Relaxed structures: Al2O3

The amount of Re in Al2O3 was varied, by putting it in place of one Al atom (4-fold site) in cells of 60, 40 and 20 atoms. In each cell the atoms and the lattice relaxed.

Al2O3 (C2/m), relaxed in HSE12 (VASP):
{"group": "C2/m", "cell": {"a": 11.762, "b": 2.898, "c": 5.596, "beta": 104.08}, "sites": [["Al", "4i", 0.0903, 0, 0.2957], ["Al", "4i", 0.158, 0.5, 0.8175], ["O", "4i", 0.0048, 0.5, 0.2425], ["O", "4i", 0.1604, 0, 0.6092], ["O", "4i", 0.1736, 0, 0.0672]]}

Re substituting for Al (4-fold site) in Al2O3 (C2/m), 4.17% Re, spin-polarized, relaxed in HSE06 (our DFT code):
60
Lattice="4.4316 -4.3528 5.5008 -4.4316 -4.3528 -5.5008 7.2153 4.3528 -5.6495" pbc="T T T"
Re 4.051 0 -9.336
O 3.834 0 -7.432
Al 0.769 -2.891 -7.221
O 1.67 -1.442 -6.872
Al 3.476 -1.485 -6.468
O -0.509 -2.879 -5.949
O 5.322 -1.474 -5.912
O 5.322 1.474 -5.912
O -2.441 -4.353 -5.505
O 3.318 -2.906 -5.193
O 3.316 0 -5.103
Al -0.646 -4.353 -4.724
Al 5.209 -2.934 -4.568
Al -0.762 -1.44 -4.608
Al 5.209 2.934 -4.568
Al 5.176 0 -4.547
O 1.096 -4.353 -4.216
O 7.003 -2.968 -4.249
O 1.044 -1.484 -4.207
O 7.021 0 -4.242
O 7.003 2.968 -4.249
Al 7.918 -1.509 -3.97
Al 1.967 0 -3.97
Al 7.918 1.509 -3.97
Al 2.049 -2.903 -3.937
O -1.261 -5.702 -3.434
O 4.784 -4.353 -3.428
O -1.261 -3.004 -3.434
O 4.866 -1.473 -3.43
O 4.866 1.473 -3.43
O 2.43 0 -2.307
O 2.4 -5.789 -2.222
O 2.4 -2.917 -2.222
O 8.272 -1.464 -2.213
O 8.272 1.464 -2.213
Al -0.768 -5.795 -1.668
Al 5.176 -4.353 -1.721
Al -0.768 -2.91 -1.668
Al 5.2 -1.462 -1.72
O 0.205 -7.234 -1.477
O 0.205 -1.472 -1.477
O 0.197 -4.353 -1.435
O 6.101 -2.911 -1.371
O 6.105 0 -1.396
Al 2.055 -7.252 -1.16
Al 2.055 -1.454 -1.16
Al 2.028 -4.353 -1.058
Al 7.937 0 -1.098
Al 7.908 -2.867 -0.967
O 9.73 0 -0.467
O 3.884 -4.353 -0.439
O 3.923 -1.474 -0.448
O 1.889 -5.807 0.274
O 1.889 -2.898 0.274
O 7.75 -1.447 0.308
Al 3.67 -2.913 0.893
O 5.475 -2.869 1.294
Al 6.48 -1.45 1.564
O 3.326 -4.353 2.076
Al 3.705 -4.353 3.824

Re substituting for Al (4-fold site) in Al2O3 (C2/m), 4.17% Re, spin-polarized, relaxed in PBEsol (our DFT code):
60
Lattice="4.4252 -4.3625 5.5275 -4.4252 -4.3625 -5.5275 7.21 4.3625 -5.6811" pbc="T T T"
Re 4.057 0 -9.386
O 3.883 0 -7.473
Al 0.763 -2.896 -7.263
O 1.677 -1.441 -6.918
Al 3.481 -1.485 -6.498
O -0.508 -2.886 -5.974
O 5.329 -1.477 -5.923
O 5.329 1.477 -5.923
O -2.461 -4.362 -5.539
O 3.315 -2.913 -5.229
O 3.315 0 -5.144
Al -0.649 -4.362 -4.749
Al 5.201 -2.943 -4.592
Al -0.762 -1.444 -4.637
Al 5.189 0 -4.569
Al 5.201 2.943 -4.592
O 6.996 -2.992 -4.26
O 6.996 2.992 -4.26
O 1.097 -4.362 -4.236
O 1.044 -1.488 -4.227
O 7.034 0 -4.245
Al 2.057 -2.91 -3.952
Al 7.933 -1.528 -3.982
Al 1.975 0 -3.986
Al 7.933 1.528 -3.982
O -1.271 -5.712 -3.462
O -1.271 -3.013 -3.462
O 4.849 -1.477 -3.452
O 4.849 1.477 -3.452
O 4.748 -4.362 -3.449
O 2.447 0 -2.316
O 2.413 -5.8 -2.231
O 2.413 -2.925 -2.231
O 8.297 -1.472 -2.216
O 8.297 1.472 -2.216
Al -0.788 -5.808 -1.683
Al 5.158 -4.362 -1.738
Al -0.788 -2.917 -1.683
Al 5.188 -1.466 -1.735
O 0.196 -7.25 -1.498
O 0.189 -4.362 -1.45
O 0.196 -1.475 -1.498
O 6.102 -2.921 -1.391
O 6.102 0 -1.409
Al 2.046 -7.265 -1.167
Al 2.046 -1.46 -1.167
Al 2.018 -4.362 -1.064
Al 7.931 0 -1.102
Al 7.906 -2.877 -0.971
O 9.724 0 -0.458
O 3.88 -4.362 -0.436
O 3.917 -1.477 -0.446
O 1.878 -5.825 0.259
O 1.878 -2.9 0.259
O 7.74 -1.449 0.299
Al 3.663 -2.918 0.89
O 5.469 -2.875 1.301
Al 6.482 -1.452 1.575
O 3.296 -4.362 2.073
Al 3.677 -4.362 3.831

Re substituting for Al (4-fold site) in Al2O3 (C2/m), 4.17% Re, spin-polarized, relaxed in r2SCAN (our DFT code):
60
Lattice="4.4453 -4.354 5.5073 -4.4453 -4.354 -5.5073 7.2283 4.354 -5.6488" pbc="T T T"
Re 4.045 0 -9.342
O 3.836 0 -7.436
Al 0.764 -2.891 -7.226
O 1.67 -1.441 -6.878
Al 3.477 -1.487 -6.473
O -0.512 -2.879 -5.952
O 5.328 -1.474 -5.916
O 5.328 1.474 -5.916
O -2.445 -4.354 -5.511
O 3.32 -2.907 -5.196
O 3.32 0 -5.106
Al -0.648 -4.354 -4.722
Al 5.208 -2.935 -4.57
Al -0.765 -1.441 -4.605
Al 5.208 2.935 -4.57
Al 5.184 0 -4.548
O 7.002 -2.97 -4.256
O 7.002 2.97 -4.256
O 1.097 -4.354 -4.219
O 1.045 -1.484 -4.208
O 7.031 0 -4.243
Al 7.93 -1.514 -3.971
Al 1.972 0 -3.971
Al 7.93 1.514 -3.971
Al 2.051 -2.903 -3.937
O -1.252 -5.706 -3.433
O 4.785 -4.354 -3.426
O -1.252 -3.002 -3.433
O 4.87 -1.473 -3.429
O 4.87 1.473 -3.429
O 2.441 0 -2.309
O 2.408 -5.79 -2.223
O 2.408 -2.918 -2.223
O 8.283 -1.466 -2.214
O 8.283 1.466 -2.214
Al -0.762 -5.797 -1.666
Al 5.184 -4.354 -1.718
Al -0.762 -2.911 -1.666
Al 5.21 -1.463 -1.719
O 0.212 -7.237 -1.472
O 0.212 -1.471 -1.472
O 0.204 -4.354 -1.429
O 6.115 -2.913 -1.371
O 6.118 0 -1.394
Al 2.065 -7.253 -1.158
Al 2.065 -1.455 -1.158
Al 2.036 -4.354 -1.054
Al 7.951 0 -1.1
Al 7.922 -2.867 -0.966
O 9.747 0 -0.465
O 3.893 -4.354 -0.433
O 3.933 -1.475 -0.445
O 1.896 -5.81 0.278
O 1.896 -2.898 0.278
O 7.766 -1.447 0.311
Al 3.681 -2.913 0.902
O 5.49 -2.87 1.299
Al 6.496 -1.451 1.57
O 3.339 -4.354 2.086
Al 3.721 -4.354 3.834

Re substituting for Al (4-fold site) in Al2O3 (C2/m), 4.17% Re, spin-polarized, relaxed in r2SCAN+rVV10 (our DFT code):
60
Lattice="4.4301 -4.3469 5.5013 -4.4301 -4.3469 -5.5013 7.2068 4.3469 -5.6452" pbc="T T T"
Re 4.037 0 -9.334
O 3.837 0 -7.429
Al 0.759 -2.886 -7.222
O 1.667 -1.439 -6.876
Al 3.469 -1.484 -6.468
O -0.509 -2.874 -5.943
O 5.316 -1.472 -5.907
O 5.316 1.472 -5.907
O -2.442 -4.347 -5.507
O 3.31 -2.903 -5.196
O 3.31 0 -5.107
Al -0.645 -4.347 -4.718
Al 5.19 -2.931 -4.567
Al -0.762 -1.439 -4.601
Al 5.19 2.931 -4.567
Al 5.168 0 -4.546
O 6.98 -2.967 -4.251
O 6.98 2.967 -4.251
O 1.096 -4.347 -4.212
O 1.043 -1.482 -4.202
O 7.01 0 -4.236
Al 7.909 -1.513 -3.968
Al 1.97 0 -3.965
Al 7.909 1.513 -3.968
Al 2.05 -2.899 -3.932
O -1.252 -5.696 -3.431
O 4.759 -4.347 -3.425
O -1.252 -2.997 -3.431
O 4.846 -1.471 -3.428
O 4.846 1.471 -3.428
O 2.445 0 -2.306
O 2.411 -5.78 -2.22
O 2.411 -2.914 -2.22
O 8.269 -1.465 -2.213
O 8.269 1.465 -2.213
Al -0.764 -5.788 -1.665
Al 5.163 -4.347 -1.72
Al -0.764 -2.905 -1.665
Al 5.189 -1.461 -1.72
O 0.212 -7.225 -1.475
O 0.212 -1.469 -1.475
O 0.203 -4.347 -1.431
O 6.097 -2.908 -1.374
O 6.099 0 -1.397
Al 2.059 -7.241 -1.157
Al 2.059 -1.453 -1.157
Al 2.03 -4.347 -1.053
Al 7.928 0 -1.101
Al 7.899 -2.863 -0.966
O 9.719 0 -0.463
O 3.882 -4.347 -0.43
O 3.921 -1.473 -0.442
O 1.886 -5.802 0.274
O 1.886 -2.892 0.274
O 7.74 -1.444 0.305
Al 3.668 -2.908 0.9
O 5.473 -2.865 1.299
Al 6.48 -1.448 1.569
O 3.318 -4.347 2.082
Al 3.703 -4.347 3.828

Re substituting for Al (4-fold site) in Al2O3 (C2/m), 4.17% Re, spin-polarized, relaxed in HSE12 (our DFT code):
60
Lattice="4.4192 -4.3439 5.4873 -4.4192 -4.3439 -5.4873 7.1976 4.3439 -5.6377" pbc="T T T"
Re 4.043 0 -9.315
O 3.823 0 -7.415
Al 0.767 -2.885 -7.205
O 1.666 -1.439 -6.856
Al 3.467 -1.483 -6.454
O -0.506 -2.872 -5.935
O 5.309 -1.471 -5.9
O 5.309 1.471 -5.9
O -2.432 -4.344 -5.492
O 3.311 -2.9 -5.182
O 3.308 0 -5.091
Al -0.642 -4.344 -4.713
Al 5.198 -2.927 -4.559
Al -0.759 -1.437 -4.596
Al 5.198 2.927 -4.559
Al 5.161 0 -4.538
O 1.095 -4.344 -4.206
O 6.986 -2.959 -4.242
O 1.042 -1.482 -4.197
O 7 0 -4.234
O 6.986 2.959 -4.242
Al 7.896 -1.503 -3.963
Al 1.963 0 -3.961
Al 7.896 1.503 -3.963
Al 2.046 -2.897 -3.928
O -1.258 -5.69 -3.425
O 4.773 -4.344 -3.421
O -1.258 -2.998 -3.425
O 4.853 -1.47 -3.423
O 4.853 1.47 -3.423
O 2.425 0 -2.303
O 2.395 -5.777 -2.217
O 2.395 -2.911 -2.217
O 8.25 -1.461 -2.211
O 8.25 1.461 -2.211
Al -0.765 -5.784 -1.664
Al 5.163 -4.344 -1.718
Al -0.765 -2.904 -1.664
Al 5.186 -1.459 -1.718
O 0.206 -7.219 -1.474
O 0.206 -1.469 -1.474
O 0.197 -4.344 -1.43
O 6.085 -2.905 -1.368
O 6.089 0 -1.394
Al 2.051 -7.237 -1.157
Al 2.051 -1.451 -1.157
Al 2.024 -4.344 -1.055
Al 7.917 0 -1.097
Al 7.887 -2.861 -0.967
O 9.706 0 -0.468
O 3.874 -4.344 -0.437
O 3.913 -1.472 -0.447
O 1.884 -5.795 0.275
O 1.884 -2.893 0.275
O 7.73 -1.444 0.305
Al 3.66 -2.907 0.891
O 5.462 -2.862 1.291
Al 6.465 -1.447 1.559
O 3.319 -4.344 2.071
Al 3.696 -4.344 3.815

Re substituting for Al (4-fold site) in Al2O3 (C2/m), 6.25% Re, spin-polarized, relaxed in HSE06 (our DFT code):
40
Lattice="4.3537 1.4542 5.5218 -5.7758 4.3524 0.1226 -1.4223 -5.8001 5.6371" pbc="T T T"
Al -2.064 1.405 1.035
O -0.296 1.417 1.436
O -6.035 2.974 1.536
Re -4.547 4.369 1.935
O -2.473 0.032 2.233
O -2.653 3.024 2.205
O -4.776 1.472 3.556
O 0.893 0.008 3.699
Al -2.103 -2.924 3.944
Al -2.07 0.018 3.942
Al -2.178 2.93 3.964
O -1.211 1.511 4.235
O -1.188 4.352 4.197
O -1.208 -1.465 4.282
Al -5.103 -0.013 4.596
Al 0.594 -1.476 4.689
Al 0.588 1.497 4.68
O 2.437 1.459 5.224
O -3.276 -2.951 5.326
O -3.263 0.034 5.323
O -3.328 2.911 5.355
O -5.186 -1.45 5.775
O 0.468 -2.91 5.949
O 0.461 0.008 6.036
O 0.453 2.912 5.955
Al -3.402 -1.463 6.549
Al 2.297 0.038 6.617
Al -3.494 1.479 6.669
O -1.668 -1.492 7.059
O -1.693 1.465 7.065
Al -0.719 -2.99 7.329
Al -0.757 -0.002 7.302
Al -0.756 2.977 7.326
O 1.935 -1.462 7.733
O -4.041 -0.101 7.846
O -0.327 -0.011 8.984
O -0.393 -2.909 9.076
Al -3.575 -0.008 9.624
O 3.183 -2.934 9.699
Al -0.767 -1.45 10.133

Re substituting for Al (4-fold site) in Al2O3 (C2/m), 6.25% Re, spin-polarized, relaxed in PBEsol (our DFT code):
40
Lattice="4.3349 1.4547 5.5482 -5.7627 4.356 0.132 -1.4295 -5.8078 5.6761" pbc="T T T"
Al -2.069 1.408 1.042
O -0.302 1.395 1.456
O -6.028 2.997 1.572
Re -4.529 4.375 1.953
O -2.517 0.032 2.239
O -2.66 3.028 2.211
O -4.735 1.479 3.598
O 0.905 0.003 3.712
Al -2.138 -2.927 3.961
Al -2.103 0.014 3.957
Al -2.203 2.932 3.984
O -1.223 1.508 4.242
O -1.198 4.356 4.217
O -1.222 -1.469 4.291
Al -5.103 -0.005 4.645
Al 0.577 -1.478 4.718
Al 0.571 1.494 4.704
O 2.421 1.456 5.262
O -3.273 -2.957 5.383
O -3.254 0.032 5.381
O -3.322 2.919 5.409
O -5.199 -1.452 5.822
O 0.454 -2.926 5.965
O 0.437 0.006 6.048
O 0.432 2.923 5.972
Al -3.391 -1.468 6.603
Al 2.275 0.038 6.645
Al -3.485 1.477 6.714
O -1.653 -1.509 7.122
O -1.685 1.474 7.13
Al -0.698 -3.026 7.385
Al -0.745 -0.005 7.365
Al -0.739 3.001 7.384
O 1.887 -1.466 7.764
O -4.047 -0.108 7.891
O -0.375 -2.918 9.144
O -0.307 -0.012 9.06
O 3.153 -2.934 9.741
Al -3.603 -0.009 9.684
Al -0.788 -1.458 10.206

Re substituting for Al (4-fold site) in Al2O3 (C2/m), 6.25% Re, spin-polarized, relaxed in r2SCAN (our DFT code):
40
Lattice="4.3752 1.454 5.5263 -5.7978 4.3518 0.1176 -1.4233 -5.8 5.6371" pbc="T T T"
Al -2.079 1.408 1.036
O -0.309 1.414 1.431
O -6.069 2.977 1.527
Re -4.57 4.369 1.928
O -2.484 0.032 2.235
O -2.647 3.02 2.204
O -4.795 1.474 3.55
O 0.893 0.007 3.7
Al -2.102 -2.924 3.947
Al -2.071 0.017 3.943
Al -2.177 2.93 3.966
O -1.208 1.51 4.238
O -1.184 4.352 4.203
O -1.204 -1.465 4.283
Al -5.116 -0.012 4.591
Al 0.6 -1.478 4.691
Al 0.593 1.498 4.681
O 2.446 1.459 5.224
O -3.285 -2.952 5.32
O -3.27 0.034 5.319
O -3.339 2.911 5.351
O -5.194 -1.451 5.772
O 0.477 -2.912 5.951
O 0.467 0.008 6.039
O 0.459 2.914 5.957
Al -3.406 -1.464 6.549
Al 2.304 0.039 6.62
Al -3.501 1.477 6.67
O -1.668 -1.497 7.054
O -1.696 1.467 7.061
Al -0.717 -3 7.327
Al -0.76 -0.003 7.299
Al -0.756 2.982 7.323
O 1.95 -1.463 7.739
O -4.033 -0.1 7.846
O -0.326 -0.01 8.981
O -0.393 -2.911 9.074
Al -3.574 -0.007 9.629
O 3.21 -2.933 9.71
Al -0.76 -1.449 10.131

Re substituting for Al (4-fold site) in Al2O3 (C2/m), 6.25% Re, spin-polarized, relaxed in r2SCAN+rVV10 (our DFT code):
40
Lattice="4.3573 1.4509 5.5204 -5.7774 4.3437 0.1198 -1.4209 -5.7898 5.6345" pbc="T T T"
Al -2.074 1.407 1.037
O -0.309 1.409 1.435
O -6.05 2.973 1.533
Re -4.551 4.362 1.929
O -2.489 0.032 2.232
O -2.644 3.014 2.201
O -4.767 1.473 3.551
O 0.898 0.006 3.697
Al -2.106 -2.919 3.942
Al -2.073 0.016 3.938
Al -2.178 2.923 3.962
O -1.207 1.506 4.23
O -1.182 4.344 4.197
O -1.204 -1.464 4.276
Al -5.1 -0.01 4.592
Al 0.595 -1.476 4.688
Al 0.588 1.494 4.677
O 2.437 1.456 5.224
O -3.274 -2.947 5.324
O -3.258 0.034 5.322
O -3.327 2.906 5.354
O -5.183 -1.448 5.768
O 0.47 -2.911 5.941
O 0.451 2.911 5.948
O 0.459 0.007 6.029
Al -3.395 -1.462 6.546
Al 2.291 0.038 6.612
Al -3.49 1.472 6.667
O -1.662 -1.496 7.055
O -1.691 1.465 7.063
Al -0.712 -2.997 7.324
Al -0.754 -0.003 7.299
Al -0.751 2.979 7.321
O 1.927 -1.462 7.73
O -4.027 -0.101 7.84
O -0.314 -0.011 8.979
O -0.383 -2.908 9.07
Al -3.572 -0.007 9.622
O 3.194 -2.927 9.697
Al -0.762 -1.449 10.126

Re substituting for Al (4-fold site) in Al2O3 (C2/m), 6.25% Re, spin-polarized, relaxed in HSE12 (our DFT code):
40
Lattice="4.3416 1.4513 5.509 -5.7606 4.3441 0.123 -1.4188 -5.7887 5.6244" pbc="T T T"
Al -2.057 1.403 1.033
O -0.294 1.418 1.434
O -6.019 2.964 1.533
Re -4.534 4.361 1.931
O -2.465 0.032 2.228
O -2.647 3.018 2.2
O -4.764 1.469 3.548
O 0.891 0.008 3.692
Al -2.098 -2.918 3.935
Al -2.064 0.018 3.934
Al -2.173 2.924 3.955
O -1.208 1.508 4.226
O -1.185 4.344 4.186
O -1.205 -1.462 4.273
Al -5.089 -0.012 4.585
Al 0.592 -1.473 4.679
Al 0.586 1.494 4.671
O 2.431 1.457 5.213
O -3.267 -2.945 5.314
O -3.255 0.035 5.311
O -3.32 2.905 5.343
O -5.172 -1.447 5.761
O 0.465 -2.904 5.936
O 0.452 2.906 5.942
O 0.46 0.009 6.023
Al -3.394 -1.46 6.533
Al 2.292 0.037 6.602
Al -3.486 1.476 6.655
O -1.666 -1.487 7.043
O -1.691 1.46 7.05
Al -0.719 -2.979 7.312
Al -0.755 -0.001 7.286
Al -0.755 2.968 7.308
O 1.929 -1.46 7.715
O -4.033 -0.101 7.828
O -0.326 -0.01 8.964
O -0.392 -2.903 9.055
Al -3.566 -0.007 9.602
O 3.174 -2.928 9.675
Al -0.766 -1.447 10.11

Re substituting for Al (4-fold site) in Al2O3 (C2/m), 12.5% Re, spin-polarized, relaxed in HSE06 (our DFT code):
20
Lattice="-0.0049 -5.7897 -0.0049 5.6119 1.4522 -0.1917 -1.4543 -2.8916 5.8536" pbc="T T T"
O 1.848 0.001 0.019
O 1.781 -2.899 0.296
Al 3.725 0.019 0.81
Al 3.574 -2.908 0.858
O -0.209 -1.444 1.544
O -0.329 -4.357 1.582
Al 0.702 -2.939 1.774
Re 1.197 -5.768 1.866
O 2.996 -4.428 2.082
O 2.997 -1.325 2.086
O 1.094 -2.899 3.536
O 0.988 -5.782 3.799
Al 3.376 -4.332 3.883
Al 3.368 -1.43 3.889
O 4.336 -5.78 4.117
O 4.328 -2.879 4.086
Al 0.509 -7.25 4.743
Al 0.512 -4.322 4.754
O 2.358 -7.228 5.416
O 2.375 -4.34 5.431

Re substituting for Al (4-fold site) in Al2O3 (C2/m), 12.5% Re, spin-polarized, relaxed in PBEsol (our DFT code):
20
Lattice="-0.0188 -5.7644 -0.001 5.539 1.4595 -0.1941 -1.4402 -2.8865 5.938" pbc="T T T"
O 1.74 0.011 -0.001
O 1.72 -2.882 0.253
Al 3.687 0.027 0.84
Al 3.526 -2.882 0.866
O -0.326 -4.34 1.644
O -0.185 -1.45 1.628
Al 0.755 -2.949 1.829
Re 1.181 -5.739 1.889
O 2.93 -4.38 2.077
O 2.937 -1.335 2.087
O 1.199 -2.901 3.615
O 1.091 -5.762 3.855
Al 3.215 -4.283 3.918
Al 3.248 -1.414 3.928
O 4.234 -5.728 4.124
O 4.251 -2.862 4.103
Al 0.462 -7.203 4.832
Al 0.475 -4.323 4.847
O 2.323 -7.205 5.538
O 2.337 -4.312 5.557

Re substituting for Al (4-fold site) in Al2O3 (C2/m), 12.5% Re, spin-polarized, relaxed in r2SCAN (our DFT code):
20
Lattice="-0.0048 -5.7941 -0.0052 5.654 1.453 -0.1867 -1.4603 -2.8934 5.8445" pbc="T T T"
O 1.878 0 0.024
O 1.799 -2.9 0.305
Al 3.754 0.021 0.811
Al 3.594 -2.911 0.864
O -0.215 -1.442 1.527
O -0.343 -4.364 1.57
Al 0.696 -2.946 1.764
Re 1.203 -5.769 1.864
O 3.035 -4.433 2.09
O 3.036 -1.324 2.092
O 1.076 -2.899 3.525
O 0.969 -5.786 3.794
Al 3.428 -4.338 3.888
Al 3.415 -1.43 3.893
O 4.382 -5.787 4.13
O 4.371 -2.88 4.096
Al 0.52 -7.26 4.732
Al 0.521 -4.322 4.744
O 2.376 -7.23 5.399
O 2.395 -4.345 5.415

Re substituting for Al (4-fold site) in Al2O3 (C2/m), 12.5% Re, spin-polarized, relaxed in r2SCAN+rVV10 (our DFT code):
20
Lattice="-0.0063 -5.7785 -0.0047 5.6237 1.4507 -0.1857 -1.4518 -2.8864 5.8479" pbc="T T T"
O 1.852 0.002 0.018
O 1.78 -2.892 0.296
Al 3.733 0.021 0.814
Al 3.574 -2.901 0.866
O -0.213 -1.441 1.542
O -0.341 -4.351 1.581
Al 0.702 -2.939 1.772
Re 1.196 -5.754 1.865
O 3.011 -4.416 2.084
O 3.014 -1.325 2.087
O 1.099 -2.892 3.533
O 0.996 -5.771 3.799
Al 3.389 -4.322 3.886
Al 3.382 -1.426 3.891
O 4.353 -5.768 4.119
O 4.347 -2.873 4.09
Al 0.513 -7.237 4.739
Al 0.516 -4.315 4.752
O 2.367 -7.212 5.413
O 2.385 -4.332 5.429

Re substituting for Al (4-fold site) in Al2O3 (C2/m), 12.5% Re, spin-polarized, relaxed in HSE12 (our DFT code):
20
Lattice="-0.0043 -5.7807 -0.0039 5.599 1.4494 -0.1921 -1.4513 -2.8879 5.8399" pbc="T T T"
O 1.847 0.001 0.018
O 1.777 -2.895 0.298
Al 3.716 0.019 0.806
Al 3.567 -2.904 0.857
O -0.211 -1.443 1.539
O -0.327 -4.348 1.578
Al 0.699 -2.932 1.769
Re 1.194 -5.761 1.862
O 2.989 -4.421 2.078
O 2.99 -1.325 2.081
O 1.09 -2.894 3.526
O 0.983 -5.775 3.792
Al 3.372 -4.327 3.874
Al 3.361 -1.43 3.879
O 4.326 -5.774 4.108
O 4.318 -2.876 4.077
Al 0.508 -7.24 4.733
Al 0.512 -4.317 4.743
O 2.354 -7.217 5.403
O 2.369 -4.335 5.416
